Relaxed structures: BaZrNi10

Biaxial strain was applied to BaZrNi10 in the (0001) plane. Positive strain is tensile. The atoms and the rest of the lattice relaxed, so that the only stress is the imposed one.

BaZrNi10 (P6/mmm), -2% biaxial strain in the (0001) plane, spin-polarized, relaxed in PBE (Quantum ESPRESSO):
{"group": "P6/mmm", "cell": {"a": 4.806, "c": 8.135}, "sites": [["Ba", "1b", 0, 0, 0.5], ["Ni", "2c", "1/3", "2/3", 0], ["Ni", "2d", "1/3", "2/3", 0.5], ["Ni", "6i", 0, 0.5, 0.241], ["Zr", "1a", 0, 0, 0]]}

BaZrNi10 (P6/mmm), -1% biaxial strain in the (0001) plane, spin-polarized, relaxed in PBE (Quantum ESPRESSO):
{"group": "P6/mmm", "cell": {"a": 4.855, "c": 8.077}, "sites": [["Ba", "1b", 0, 0, 0.5], ["Ni", "2c", "1/3", "2/3", 0], ["Ni", "2d", "1/3", "2/3", 0.5], ["Ni", "6i", 0, 0.5, 0.2413], ["Zr", "1a", 0, 0, 0]]}

BaZrNi10 (P6/mmm), +1% biaxial strain in the (0001) plane, spin-polarized, relaxed in PBE (Quantum ESPRESSO):
{"group": "P6/mmm", "cell": {"a": 4.954, "c": 7.967}, "sites": [["Ba", "1b", 0, 0, 0.5], ["Ni", "2c", "1/3", "2/3", 0], ["Ni", "2d", "1/3", "2/3", 0.5], ["Ni", "6i", 0, 0.5, 0.2418], ["Zr", "1a", 0, 0, 0]]}

BaZrNi10 (P6/mmm), +2% biaxial strain in the (0001) plane, spin-polarized, relaxed in PBE (Quantum ESPRESSO):
{"group": "P6/mmm", "cell": {"a": 5.003, "c": 7.912}, "sites": [["Ba", "1b", 0, 0, 0.5], ["Ni", "2c", "1/3", "2/3", 0], ["Ni", "2d", "1/3", "2/3", 0.5], ["Ni", "6i", 0, 0.5, 0.242], ["Zr", "1a", 0, 0, 0]]}

BaZrNi10 (P6/mmm), +2% biaxial strain in the (0001) plane, other dimensions held, spin-polarized, relaxed in PBE (Quantum ESPRESSO):
{"group": "P6/mmm", "cell": {"a": 5.003, "c": 8.019}, "sites": [["Ba", "1b", 0, 0, 0.5], ["Ni", "2c", "1/3", "2/3", 0], ["Ni", "2d", "1/3", "2/3", 0.5], ["Ni", "6i", 0, 0.5, 0.2414], ["Zr", "1a", 0, 0, 0]]}
